Relaxed structures: Ta2AlC

In Ta2AlC, one Al atom in 8 was replaced by Sn or Hg. All runs used one cell of 32 atoms, in which the atoms and the lattice relaxed.

Ta2AlC (P63/mmc), relaxed in HSE12:
{"group": "P6_3/mmc", "cell": {"a": 3.073, "c": 13.873}, "sites": [["Al", "2d", "1/3", "2/3", 0.75], ["C", "2a", 0, 0, 0], ["Ta", "4f", "1/3", "2/3", 0.0896]]}

Sn substituting for Al in Ta2AlC (P63/mmc), 1 in 8, relaxed in r2SCAN:
{"group": "P-6m2", "cell": {"a": 6.179, "c": 13.966}, "sites": [["Al", "1f", "2/3", "1/3", 0.5], ["Al", "3j", 0.001, 0.5005, 0], ["Al", "3k", 0.1665, 0.333, 0.5], ["C", "2h", "1/3", "2/3", 0.2521], ["C", "6n", 0.3334, 0.1667, 0.2514], ["Sn", "1a", 0, 0, 0], ["Ta", "2g", 0, 0, 0.3408], ["Ta", "2i", "2/3", "1/3", 0.161], ["Ta", "6n", 0.1677, 0.3354, 0.1628], ["Ta", "6n", 0.5003, 0.0006, 0.3407]]}

Sn substituting for Al in Ta2AlC (P63/mmc), 1 in 8, relaxed in PBEsol:
{"group": "P-6m2", "cell": {"a": 6.163, "c": 13.88}, "sites": [["Al", "1f", "2/3", "1/3", 0.5], ["Al", "3j", 0.0003, 0.5001, 0], ["Al", "3k", 0.1665, 0.333, 0.5], ["C", "2h", "1/3", "2/3", 0.252], ["C", "6n", 0.3334, 0.1667, 0.2513], ["Sn", "1a", 0, 0, 0], ["Ta", "2g", 0, 0, 0.3404], ["Ta", "2i", "2/3", "1/3", 0.1615], ["Ta", "6n", 0.1677, 0.3353, 0.163], ["Ta", "6n", 0.5003, 0.0006, 0.3403]]}

Sn substituting for Al in Ta2AlC (P63/mmc), 1 in 8, relaxed in r2SCAN+SOC:
{"group": "P-6m2", "cell": {"a": 6.176, "c": 13.96}, "sites": [["Al", "1f", "2/3", "1/3", 0.5], ["Al", "3j", 0.001, 0.5005, 0], ["Al", "3k", 0.1665, 0.3331, 0.5], ["C", "2h", "1/3", "2/3", 0.252], ["C", "6n", 0.3334, 0.1667, 0.2514], ["Sn", "1a", 0, 0, 0], ["Ta", "2g", 0, 0, 0.3408], ["Ta", "2i", "2/3", "1/3", 0.1611], ["Ta", "6n", 0.1677, 0.3353, 0.1628], ["Ta", "6n", 0.5003, 0.0006, 0.3407]]}

Sn substituting for Al in Ta2AlC (P63/mmc), 1 in 8, relaxed in HSE06:
{"group": "P-6m2", "cell": {"a": 6.18, "c": 13.906}, "sites": [["Al", "1f", "2/3", "1/3", 0.5], ["Al", "3j", 0.0004, 0.5002, 0], ["Al", "3k", 0.1665, 0.3331, 0.5], ["C", "2h", "1/3", "2/3", 0.252], ["C", "6n", 0.3334, 0.1667, 0.2514], ["Sn", "1a", 0, 0, 0], ["Ta", "2g", 0, 0, 0.3404], ["Ta", "2i", "2/3", "1/3", 0.1617], ["Ta", "6n", 0.1676, 0.3352, 0.1632], ["Ta", "6n", 0.5003, 0.0006, 0.3402]]}

Sn substituting for Al in Ta2AlC (P63/mmc), 1 in 8, relaxed in HSE12:
{"group": "P-6m2", "cell": {"a": 6.172, "c": 13.893}, "sites": [["Al", "1f", "2/3", "1/3", 0.5], ["Al", "3j", 0.0004, 0.5002, 0], ["Al", "3k", 0.1665, 0.3331, 0.5], ["C", "2h", "1/3", "2/3", 0.2519], ["C", "6n", 0.3334, 0.1667, 0.2513], ["Sn", "1a", 0, 0, 0], ["Ta", "2g", 0, 0, 0.3404], ["Ta", "2i", "2/3", "1/3", 0.1616], ["Ta", "6n", 0.1676, 0.3352, 0.1632], ["Ta", "6n", 0.5003, 0.0006, 0.3402]]}

Hg substituting for Al in Ta2AlC (P63/mmc), 1 in 8, relaxed in r2SCAN:
{"group": "P-6m2", "cell": {"a": 6.167, "c": 14.023}, "sites": [["Al", "1f", "2/3", "1/3", 0.5], ["Al", "3j", 0.004, 0.502, 0], ["Al", "3k", 0.1665, 0.333, 0.5], ["C", "2h", "1/3", "2/3", 0.2517], ["C", "6n", 0.3335, 0.1667, 0.2514], ["Hg", "1a", 0, 0, 0], ["Ta", "2g", 0, 0, 0.341], ["Ta", "2i", "2/3", "1/3", 0.1617], ["Ta", "6n", 0.1674, 0.3347, 0.1633], ["Ta", "6n", 0.5002, 0.0004, 0.3411]]}

Hg substituting for Al in Ta2AlC (P63/mmc), 1 in 8, relaxed in PBEsol:
{"group": "P-6m2", "cell": {"a": 6.149, "c": 13.943}, "sites": [["Al", "1f", "2/3", "1/3", 0.5], ["Al", "3j", 0.0029, 0.5015, 0], ["Al", "3k", 0.1664, 0.3328, 0.5], ["C", "2h", "1/3", "2/3", 0.2518], ["C", "6n", 0.3335, 0.1668, 0.2514], ["Hg", "1a", 0, 0, 0], ["Ta", "2g", 0, 0, 0.3405], ["Ta", "2i", "2/3", "1/3", 0.1622], ["Ta", "6n", 0.1674, 0.3348, 0.1635], ["Ta", "6n", 0.5002, 0.0004, 0.3408]]}

Hg substituting for Al in Ta2AlC (P63/mmc), 1 in 8, relaxed in r2SCAN+SOC:
{"group": "P-6m2", "cell": {"a": 6.164, "c": 14.012}, "sites": [["Al", "1f", "2/3", "1/3", 0.5], ["Al", "3j", 0.0035, 0.5018, 0], ["Al", "3k", 0.1665, 0.333, 0.5], ["C", "2h", "1/3", "2/3", 0.2516], ["C", "6n", 0.3335, 0.1667, 0.2514], ["Hg", "1a", 0, 0, 0], ["Ta", "2g", 0, 0, 0.341], ["Ta", "2i", "2/3", "1/3", 0.1616], ["Ta", "6n", 0.1673, 0.3346, 0.1632], ["Ta", "6n", 0.5002, 0.0004, 0.341]]}

Hg substituting for Al in Ta2AlC (P63/mmc), 1 in 8, relaxed in HSE06:
{"group": "P-6m2", "cell": {"a": 6.163, "c": 13.985}, "sites": [["Al", "1f", "2/3", "1/3", 0.5], ["Al", "3j", 0.0038, 0.5019, 0], ["Al", "3k", 0.1664, 0.3329, 0.5], ["C", "2h", "1/3", "2/3", 0.2518], ["C", "6n", 0.3335, 0.1667, 0.2515], ["Hg", "1a", 0, 0, 0], ["Ta", "2g", 0, 0, 0.3405], ["Ta", "2i", "2/3", "1/3", 0.1622], ["Ta", "6n", 0.1674, 0.3349, 0.1637], ["Ta", "6n", 0.5002, 0.0005, 0.3407]]}

Hg substituting for Al in Ta2AlC (P63/mmc), 1 in 8, relaxed in HSE12:
{"group": "P-6m2", "cell": {"a": 6.155, "c": 13.978}, "sites": [["Al", "1f", "2/3", "1/3", 0.5], ["Al", "3j", 0.0037, 0.5019, 0], ["Al", "3k", 0.1665, 0.3329, 0.5], ["C", "2h", "1/3", "2/3", 0.2518], ["C", "6n", 0.3334, 0.1667, 0.2515], ["Hg", "1a", 0, 0, 0], ["Ta", "2g", 0, 0, 0.3405], ["Ta", "2i", "2/3", "1/3", 0.1622], ["Ta", "6n", 0.1674, 0.3348, 0.1637], ["Ta", "6n", 0.5003, 0.0005, 0.3408]]}
